Relaxed structures: Mn2VS4

Films of Mn2VS4 were cut with (001) or (110) faces. Each has the bulk's composition, and bare surfaces. Indices refer to the conventional cell of the ordered crystal (C2/m). The in-plane lattice was held at the bulk's, and all atoms relaxed.

Mn2VS4 (C2/m), spin-polarized, relaxed in r2SCAN:
{"group": "C2/m", "cell": {"a": 12.557, "b": 3.6, "c": 6.159, "beta": 116.84}, "sites": [["Mn", "4i", 0.2271, 0.5, 0.7083], ["S", "4i", 0.1165, 0, 0.434], ["S", "4i", 0.1312, 0.5, 0.9788], ["V", "2a", 0, 0, 0]]}

The (001) surface of Mn2VS4 (C2/m), 10.4 Å film, spin-polarized, relaxed in r2SCAN:
14
Lattice="3.4886 0 0 -1.7443 6.2409 0 0 0 22.8361" pbc="T T F"
S 1.744 3.021 6.264
Mn 1.744 0.991 7.247
S 0 5.171 8.403
V 1.744 3.544 8.47
S 0 1.775 8.853
Mn 1.744 6.052 10.333
S 1.744 3.686 10.953
S 1.744 0.38 11.883
Mn 0 4.255 12.504
S 0 2.291 13.983
V 1.744 0.522 14.366
S 1.744 5.136 14.433
Mn 1.744 3.075 15.589
S 1.744 1.045 16.572

The (110) surface of Mn2VS4 (C2/m), 9.2 Å film, spin-polarized, relaxed in PBEsol (doubtful):
21
Lattice="5.844 0.0003 0 -2.757 5.5524 0 0 0 21.3708" pbc="T T F"
S -1.975 4.782 6.447
S 1.71 2.294 6.909
Mn 0.005 3.77 7.04
V 0.1 0.955 7.839
S 1.109 5.461 7.913
Mn 2.757 3.876 8.254
S -1.032 2.761 8.78
S 0.966 0.023 9.62
Mn 0.254 4.494 9.808
S 1.971 3.109 10.266
V 0 1.855 10.685
S 3.873 0.602 11.104
Mn 2.833 4.769 11.563
S -0.966 3.688 11.751
S 1.032 0.95 12.591
Mn 0.33 5.387 13.117
V -0.1 2.755 13.532
S 1.978 3.802 13.458
Mn 3.082 5.493 14.33
S 4.134 1.417 14.462
S -0.781 4.481 14.923
